Relaxed structures: Hf2MnFeIr2Al2

In Hf2MnFeIr2Al2, one Ir atom in 8 (site 1 of 2) was replaced by Co or In. All runs used one cell of 32 atoms, in which the atoms and the lattice relaxed.

Co substituting for Ir (site 1 of 2) in Hf2MnFeIr2Al2 (P-4m2), 1 in 8, spin-polarized, relaxed in PBEsol:
{"group": "I-4m2", "cell": {"a": 8.657, "c": 12.212}, "sites": [["Al", "8i", 0, 0.2477, 0.8762], ["Al", "8i", 0, 0.2515, 0.3745], ["Co", "2a", 0, 0, 0], ["Fe", "2c", 0, 0.5, 0.25], ["Fe", "2d", 0, 0.5, 0.75], ["Fe", "4e", 0, 0, 0.2499], ["Hf", "8i", 0, 0.2447, 0.1231], ["Hf", "8i", 0, 0.2501, 0.6258], ["Ir", "2b", 0, 0, 0.5], ["Ir", "4f", 0, 0.5, 0.0004], ["Ir", "8h", 0.2495, 0.2505, 0.25], ["Mn", "8g", 0.25, 0.25, 0.5]]}

In substituting for Ir (site 1 of 2) in Hf2MnFeIr2Al2 (P-4m2), 1 in 8, spin-polarized, relaxed in PBEsol:
{"group": "I-4m2", "cell": {"a": 8.706, "c": 12.394}, "sites": [["Al", "8i", 0, 0.2472, 0.8773], ["Al", "8i", 0, 0.2583, 0.3706], ["Fe", "2c", 0, 0.5, 0.25], ["Fe", "2d", 0, 0.5, 0.75], ["Fe", "4e", 0, 0, 0.2496], ["Hf", "8i", 0, 0.2488, 0.1239], ["Hf", "8i", 0, 0.2576, 0.6305], ["In", "2b", 0, 0, 0.5], ["Ir", "2a", 0, 0, 0], ["Ir", "4f", 0, 0.5, 0.5001], ["Ir", "8h", 0.2489, 0.2511, 0.25], ["Mn", "8g", 0.2476, 0.2476, 0.5]]}

In substituting for Ir (site 1 of 2) in Hf2MnFeIr2Al2 (P-4m2), 1 in 8, spin-polarized, relaxed in r2SCAN (doubtful):
{"group": "I-4m2", "cell": {"a": 8.871, "c": 12.818}, "sites": [["Al", "8i", 0, 0.2452, 0.8711], ["Al", "8i", 0, 0.2625, 0.3646], ["Fe", "2c", 0, 0.5, 0.25], ["Fe", "2d", 0, 0.5, 0.75], ["Fe", "4e", 0, 0, 0.2578], ["Hf", "8i", 0, 0.2474, 0.1302], ["Hf", "8i", 0, 0.2633, 0.6344], ["In", "2b", 0, 0, 0.5], ["Ir", "2a", 0, 0, 0], ["Ir", "4f", 0, 0.5, 0.003], ["Ir", "8h", 0.2497, 0.2503, 0.25], ["Mn", "8g", 0.2491, 0.2491, 0]]}
